Relaxed structures: SnS

In SnS, one Sn atom in 16 was replaced by Zn or Se. All runs used one cell of 32 atoms, in which the atoms and the lattice relaxed.

Zn substituting for Sn in SnS (Pnma), 1 in 16, relaxed in HSE06:
32
Lattice="-0.0018 0 -9.1101 -0.0009 -7.877 -4.5551 -11.3783 0 -0.0028" pbc="T T T"
Zn -9.262 -6.892 -12.4
Sn -4.334 -6.892 -12.036
S -1.771 -6.892 -11.478
S -9.667 -4.926 -11.321
Sn -7.055 -4.871 -10.715
Sn -1.412 -4.934 -9.764
S -3.99 -4.92 -9.197
S -3.974 -0.989 -9.2
S -7.447 -6.892 -9.048
S -7.454 -2.918 -9.042
Sn -10.032 -6.892 -8.496
Sn -10.035 -2.917 -8.521
Sn -4.344 -6.892 -7.477
Sn -4.316 -2.953 -7.476
S -1.781 -6.892 -6.938
S -1.753 -2.962 -6.913
S -9.681 -4.901 -6.808
S -9.666 -0.982 -6.765
Sn -7.123 -4.905 -6.282
Sn -7.054 -1.037 -6.16
Sn -1.409 -4.935 -5.197
Sn -1.411 -0.974 -5.209
S -7.397 -6.892 -4.604
S -3.973 -4.919 -4.645
S -3.989 -0.987 -4.642
S -7.453 -2.989 -4.487
Sn -10.034 -2.991 -3.966
Sn -4.315 -2.955 -2.921
S -1.752 -2.946 -2.358
S -9.68 -1.007 -2.253
Sn -7.122 -1.003 -1.727
Sn -1.409 -0.973 -0.642

Zn substituting for Sn in SnS (Pnma), 1 in 16, relaxed in PBEsol:
32
Lattice="-0.0056 0 -8.56 -0.0028 -7.9273 -4.28 -11.0981 0 -0.0075" pbc="T T T"
Zn -9.072 -6.936 -11.685
Sn -4.265 -6.936 -11.231
S -1.656 -6.936 -10.865
S -9.509 -4.978 -10.636
Sn -6.843 -4.909 -10.169
Sn -1.338 -4.966 -9.103
Sn -1.336 -0.983 -9.05
S -3.953 -4.96 -8.685
S -3.946 -1 -8.699
S -7.223 -6.936 -8.469
S -7.225 -2.95 -8.466
Sn -9.839 -2.948 -8.102
Sn -9.845 -6.936 -8.034
Sn -4.264 -6.936 -6.917
Sn -4.247 -2.98 -6.936
S -1.663 -6.936 -6.538
S -1.655 -2.981 -6.544
S -9.506 -0.967 -6.356
S -9.507 -4.931 -6.338
Sn -6.914 -4.938 -5.999
Sn -6.84 -1.037 -5.889
Sn -1.334 -4.962 -4.77
Sn -1.335 -0.979 -4.823
S -3.943 -4.946 -4.419
S -3.951 -0.986 -4.405
S -7.128 -6.936 -4.287
S -7.223 -2.995 -4.186
Sn -9.836 -2.998 -3.822
Sn -4.245 -2.965 -2.656
S -1.652 -2.965 -2.264
S -9.505 -1.015 -2.058
Sn -6.911 -1.008 -1.719

Zn substituting for Sn in SnS (Pnma), 1 in 16, relaxed in r2SCAN:
32
Lattice="-0.0003 0 -9.22 -0.0002 -7.8619 -4.61 -11.3445 0 -0.0011" pbc="T T T"
Zn -9.237 -6.879 -12.56
Sn -4.316 -6.879 -12.183
S -1.751 -6.879 -11.603
S -9.65 -4.928 -11.482
Sn -7.034 -4.869 -10.842
Sn -1.392 -4.923 -9.888
S -3.976 -4.911 -9.295
S -3.953 -0.987 -9.292
S -7.424 -6.879 -9.167
S -7.433 -2.917 -9.165
Sn -10.014 -6.879 -8.588
Sn -10.017 -2.907 -8.618
Sn -4.335 -6.879 -7.575
Sn -4.303 -2.947 -7.569
S -1.767 -6.879 -7.01
S -1.735 -2.962 -6.976
S -9.662 -4.89 -6.897
S -9.649 -0.969 -6.872
Sn -7.101 -4.893 -6.345
Sn -7.034 -1.028 -6.232
Sn -1.383 -4.934 -5.263
Sn -1.392 -0.973 -5.278
S -7.399 -6.879 -4.669
S -3.953 -4.91 -4.682
S -3.976 -0.986 -4.685
S -7.433 -2.979 -4.555
Sn -10.017 -2.99 -4.008
Sn -4.302 -2.949 -2.959
S -1.735 -2.934 -2.366
S -9.662 -1.006 -2.287
Sn -7.101 -1.003 -1.735
Sn -1.383 -0.962 -0.653

Se substituting for Sn in SnS (Pnma), 1 in 16, relaxed in HSE06:
32
Lattice="0.111 0 -9.6313 0.0555 -7.6805 -4.8156 -11.328 0 0.1415" pbc="T T T"
Sn -4.389 -6.72 -13.05
Se -8.958 -6.72 -12.76
S -1.785 -6.72 -12.084
S -9.569 -4.86 -11.6
Sn -6.886 -4.783 -10.964
Sn -1.368 -4.835 -10.393
S -3.802 -0.99 -9.831
S -3.929 -4.783 -9.649
S -7.306 -2.725 -9.413
S -7.33 -6.72 -9.253
Sn -9.87 -2.794 -8.794
Sn -9.956 -6.72 -8.735
Sn -4.21 -2.813 -7.967
Sn -4.212 -6.72 -7.889
S -1.643 -6.72 -7.358
S -1.651 -2.871 -7.299
S -9.521 -4.718 -7.095
S -9.625 -0.901 -6.785
Sn -6.912 -4.714 -6.627
Sn -6.941 -0.978 -6.148
Sn -1.297 -4.82 -5.582
Sn -1.424 -0.925 -5.577
S -7.003 -6.72 -5.117
S -3.858 -4.77 -5.016
S -3.985 -0.977 -4.833
S -7.362 -3.035 -4.597
Sn -9.925 -2.966 -3.978
Sn -4.265 -2.947 -3.151
S -1.707 -2.89 -2.484
S -9.576 -1.042 -2.279
Sn -6.967 -1.047 -1.812
Sn -1.353 -0.941 -0.766

Se substituting for Sn in SnS (Pnma), 1 in 16, relaxed in PBEsol (doubtful: it relaxed to a cell whose proportions differ from the given one's by over 8%):
32
Lattice="0.0048 0 -8.5832 0.0024 -7.9607 -4.2916 -11.0857 0 0.0072" pbc="T T T"
Se -8.836 -6.966 -11.712
Sn -4.283 -6.966 -11.276
S -1.671 -6.966 -10.874
S -9.533 -4.803 -10.523
Sn -6.885 -4.963 -10.138
Sn -1.376 -4.986 -9.122
Sn -1.293 -0.984 -9.039
S -3.981 -4.983 -8.681
S -3.908 -0.999 -8.707
S -7.186 -2.909 -8.484
S -7.215 -6.966 -8.371
Sn -9.801 -3.02 -8.157
Sn -9.85 -6.966 -8.071
Sn -4.221 -6.966 -6.891
Sn -4.24 -2.974 -6.945
S -1.626 -6.966 -6.527
S -1.66 -3.004 -6.538
S -9.496 -4.96 -6.385
Sn -6.912 -4.901 -6.158
S -9.536 -1.168 -6.231
Sn -6.888 -1.008 -5.846
Sn -1.379 -0.984 -4.831
Sn -1.296 -4.987 -4.747
S -6.976 -6.966 -4.495
S -3.91 -4.971 -4.416
S -3.984 -0.987 -4.389
S -7.189 -3.061 -4.192
Sn -9.804 -2.951 -3.865
Sn -4.243 -2.996 -2.653
S -1.662 -2.967 -2.246
S -9.499 -1.01 -2.093
Sn -6.914 -1.07 -1.866

Se substituting for Sn in SnS (Pnma), 1 in 16, relaxed in r2SCAN (doubtful: this method may have relaxed the cell to another structure than the given one):
32
Lattice="0.043 0 -9.3513 0.0215 -7.8381 -4.6756 -11.3683 0 0.057" pbc="T T T"
Se -9.008 -6.858 -12.64
Sn -4.326 -6.858 -12.438
S -1.76 -6.858 -11.751
S -9.67 -4.806 -11.46
Sn -7.051 -4.892 -10.855
Sn -1.399 -4.913 -10.045
S -3.969 -4.896 -9.393
S -3.897 -0.988 -9.446
S -7.4 -2.84 -9.243
S -7.441 -6.858 -9.132
Sn -9.987 -2.914 -8.694
Sn -10.041 -6.858 -8.622
Sn -4.272 -6.858 -7.654
Sn -4.28 -2.918 -7.69
S -1.708 -6.858 -7.091
S -1.721 -2.952 -7.064
S -9.644 -4.86 -6.962
S -9.692 -1.073 -6.784
Sn -7.068 -4.82 -6.507
Sn -7.072 -0.987 -6.18
Sn -1.42 -0.966 -5.369
Sn -1.348 -4.914 -5.335
S -7.178 -6.858 -4.906
S -3.919 -4.891 -4.771
S -3.99 -0.982 -4.717
S -7.422 -3.038 -4.568
Sn -10.008 -2.965 -4.019
Sn -4.302 -2.961 -3.015
S -1.742 -2.927 -2.389
S -9.666 -1.019 -2.287
Sn -7.09 -1.058 -1.832
Sn -1.369 -0.965 -0.66
